Relaxed structures: VMnAl2

A uniaxial stress strained VMnAl2 along [110]. Positive strain is tensile. The atoms and the rest of the lattice relaxed, so that the only stress is the imposed one.

VMnAl2 (F-43m), relaxed in HSE06 (our DFT code):
{"group": "F-43m", "cell": {"a": 5.845}, "sites": [["Al", "4b", 0, 0, 0.5], ["Al", "4c", 0.25, 0.25, 0.25], ["Mn", "4d", 0.25, 0.25, 0.75], ["V", "4a", 0, 0, 0]]}

VMnAl2 (F-43m), relaxed in optB86b-vdW (VASP):
{"group": "F-43m", "cell": {"a": 5.891}, "sites": [["Al", "4b", 0, 0, 0.5], ["Al", "4d", 0.25, 0.25, 0.75], ["Mn", "4c", 0.25, 0.25, 0.25], ["V", "4a", 0, 0, 0]]}

VMnAl2 (F-43m), relaxed in HISS (our DFT code):
{"group": "F-43m", "cell": {"a": 5.814}, "sites": [["Al", "4b", 0, 0, 0.5], ["Al", "4c", 0.25, 0.25, 0.25], ["Mn", "4d", 0.25, 0.25, 0.75], ["V", "4a", 0, 0, 0]]}

VMnAl2 (F-43m), -1% uniaxial strain along [110], relaxed in HSE06 (our DFT code):
{"group": "Imm2", "cell": {"a": 4.092, "b": 4.154, "c": 5.871}, "sites": [["Al", "2a", 0, 0, 0.4981], ["Al", "2b", 0, 0.5, 0.2512], ["Mn", "2b", 0, 0.5, 0.7459], ["V", "2a", 0, 0, 0.0048]]}

VMnAl2 (F-43m), -1% uniaxial strain along [110], relaxed in HISS (our DFT code):
{"group": "Imm2", "cell": {"a": 4.07, "b": 4.178, "c": 5.856}, "sites": [["Al", "2a", 0, 0, 0.4949], ["Al", "2b", 0, 0.5, 0.2528], ["Mn", "2b", 0, 0.5, 0.739], ["V", "2a", 0, 0, 0.0133]]}

VMnAl2 (F-43m), -2% uniaxial strain along [110], relaxed in HSE06 (our DFT code):
{"group": "Imm2", "cell": {"a": 4.051, "b": 4.166, "c": 5.914}, "sites": [["Al", "2a", 0, 0, 0.4965], ["Al", "2b", 0, 0.5, 0.2523], ["Mn", "2b", 0, 0.5, 0.7426], ["V", "2a", 0, 0, 0.0087]]}

VMnAl2 (F-43m), -2% uniaxial strain along [110], relaxed in HISS (our DFT code):
{"group": "Imm2", "cell": {"a": 4.029, "b": 4.197, "c": 5.935}, "sites": [["Al", "2a", 0, 0, 0.4928], ["Al", "2b", 0, 0.5, 0.2548], ["Mn", "2b", 0, 0.5, 0.7338], ["V", "2a", 0, 0, 0.0186]]}

VMnAl2 (F-43m), -3% uniaxial strain along [110], relaxed in HSE06 (our DFT code):
{"group": "Imm2", "cell": {"a": 4.009, "b": 4.173, "c": 5.967}, "sites": [["Al", "2a", 0, 0, 0.495], ["Al", "2b", 0, 0.5, 0.2534], ["Mn", "2b", 0, 0.5, 0.7398], ["V", "2a", 0, 0, 0.0119]]}

VMnAl2 (F-43m), -3% uniaxial strain along [110], relaxed in PBEsol (our DFT code):
{"group": "Imm2", "cell": {"a": 4.021, "b": 4.139, "c": 6.01}, "sites": [["Al", "2a", 0, 0, 0.5024], ["Al", "2b", 0, 0.5, 0.7482], ["Mn", "2b", 0, 0.5, 0.2543], ["V", "2a", 0, 0, 0.995]]}

VMnAl2 (F-43m), -3% uniaxial strain along [110], relaxed in r2SCAN (our DFT code):
{"group": "Imm2", "cell": {"a": 4.031, "b": 4.155, "c": 6.012}, "sites": [["Al", "2a", 0, 0, 0.5026], ["Al", "2b", 0, 0.5, 0.7482], ["Mn", "2b", 0, 0.5, 0.2547], ["V", "2a", 0, 0, 0.9945]]}

VMnAl2 (F-43m), -3% uniaxial strain along [110], relaxed in optB86b-vdW (VASP):
{"group": "Imm2", "cell": {"a": 4.041, "b": 4.158, "c": 6.042}, "sites": [["Al", "2a", 0, 0, 0.5024], ["Al", "2b", 0, 0.5, 0.7483], ["Mn", "2b", 0, 0.5, 0.2544], ["V", "2a", 0, 0, 0.9949]]}

VMnAl2 (F-43m), -3% uniaxial strain along [110], relaxed in HISS (our DFT code):
{"group": "Imm2", "cell": {"a": 3.988, "b": 4.192, "c": 6.005}, "sites": [["Al", "2a", 0, 0, 0.5085], ["Al", "2b", 0, 0.5, 0.7437], ["Mn", "2b", 0, 0.5, 0.2682], ["V", "2a", 0, 0, 0.9796]]}

VMnAl2 (F-43m), -3% uniaxial strain along [110], other dimensions held, relaxed in HSE06 (our DFT code):
{"group": "Imm2", "cell": {"a": 4.009, "b": 4.133, "c": 5.845}, "sites": [["Al", "2a", 0, 0, 0.4967], ["Al", "2b", 0, 0.5, 0.252], ["Mn", "2b", 0, 0.5, 0.7435], ["V", "2a", 0, 0, 0.0079]]}

VMnAl2 (F-43m), -3% uniaxial strain along [110], other dimensions held, relaxed in PBEsol (our DFT code):
{"group": "Imm2", "cell": {"a": 4.021, "b": 4.146, "c": 5.863}, "sites": [["Al", "2a", 0, 0, 0.4977], ["Al", "2b", 0, 0.5, 0.2515], ["Mn", "2b", 0, 0.5, 0.746], ["V", "2a", 0, 0, 0.0047]]}

VMnAl2 (F-43m), -3% uniaxial strain along [110], other dimensions held, relaxed in r2SCAN (our DFT code):
{"group": "Imm2", "cell": {"a": 4.031, "b": 4.156, "c": 5.877}, "sites": [["Al", "2a", 0, 0, 0.5023], ["Al", "2b", 0, 0.5, 0.7486], ["Mn", "2b", 0, 0.5, 0.254], ["V", "2a", 0, 0, 0.9951]]}

VMnAl2 (F-43m), -3% uniaxial strain along [110], other dimensions held, relaxed in optB86b-vdW (VASP):
{"group": "Imm2", "cell": {"a": 4.041, "b": 4.166, "c": 5.891}, "sites": [["Al", "2a", 0, 0, 0.4978], ["Al", "2b", 0, 0.5, 0.2515], ["Mn", "2b", 0, 0.5, 0.7459], ["V", "2a", 0, 0, 0.0048]]}

VMnAl2 (F-43m), -3% uniaxial strain along [110], other dimensions held, relaxed in HISS (our DFT code):
{"group": "Imm2", "cell": {"a": 3.988, "b": 4.111, "c": 5.815}, "sites": [["Al", "2a", 0, 0, 0.5047], ["Al", "2b", 0, 0.5, 0.7475], ["Mn", "2b", 0, 0.5, 0.2594], ["V", "2a", 0, 0, 0.9884]]}
